YInSe3 (R3m)

The starting structure is a calculated one from the Open Quantum Materials Database.

How was it computed?
VASP relaxed the cell in r2SCAN+D3(BJ), with PBE PAW potentials (Se, Y_sv, In_d), a 500 eV cutoff, Gaussian smearing of 0.02 eV. That geometry also served for the hybrid HSE06+D3(BJ) (VASP). A copy was also relaxed with rev-vdW-DF2 (VASP) and the machine-learned potential PET-OMAD-S+D3(BJ).

Computing times, on virtual CPUs of a shared AMD EPYC server
Method | k-points | One run
r2SCAN+D3(BJ) (VASP) | 7×7×7 | not given
r2SCAN+D3(BJ) (GPAW) | 7×7×7 | 7.5 min on 8 CPUs
rev-vdW-DF2 (VASP) | 7×7×7 | not given
r2SCAN+rVV10 (VASP) | 7×7×7 | not given
HSE06+D3(BJ) (VASP) | 4×4×4 | not given
HSEsol (VASP) | 4×4×4 | not given
PET-OMAD-S+D3(BJ) | n/a | under 1 s on 1 CPU
One run is the wall time to compute the 5-atom cell from scratch, at fixed geometry with those k-points, plus any analysis of its bands, orbitals and charges, which differs between methods.

Where are the atoms?
Trigonal, R3m (No. 160, hexagonal axes), with a = 4.138 Å, c = 28.944 Å
Se 3a (0, 0, 0.7234), 3a (0, 0, 0.5163), 3a (0, 0, 0.2832)
Y 3a (0, 0, 0.9987)
In 3a (0, 0, 0.8110)

Y has 6 Se at 2.78 to 2.92 Å; In has 4 Se at 2.53 to 2.64 Å.

What is known of its stability?
At 0 K, rev-vdW-DF2 finds no imaginary vibration at the zone centre.

What does the calculation predict?
Property | r2SCAN+D3(BJ) | HSE06+D3(BJ) | rev-vdW-DF2 | PET-OMAD-S+D3(BJ)
Band gap (eV) | 1.08 | 1.53 | 0.69 | n/a
Formation energy (eV/atom) | −1.428 | n/a | −1.193 | −1.143
Volume per atom (Å³) | 28.62 | n/a | 28.69 | 26.70
Bulk modulus (GPa) | 35 | n/a | 34 | 46
Harmonic-mean electron mass (m_e) | 0.192 | n/a | 0.179 | n/a
Harmonic-mean hole mass (m_e) | 0.56 | n/a | 0.47 | n/a

In r2SCAN+D3(BJ) the gap is direct; the valence edge is mainly Se p; the conduction edge is mainly In s and Se p. Local-orbital vdW-DF in the program SIESTA disagrees on the volume per atom, giving 31.55 Å³.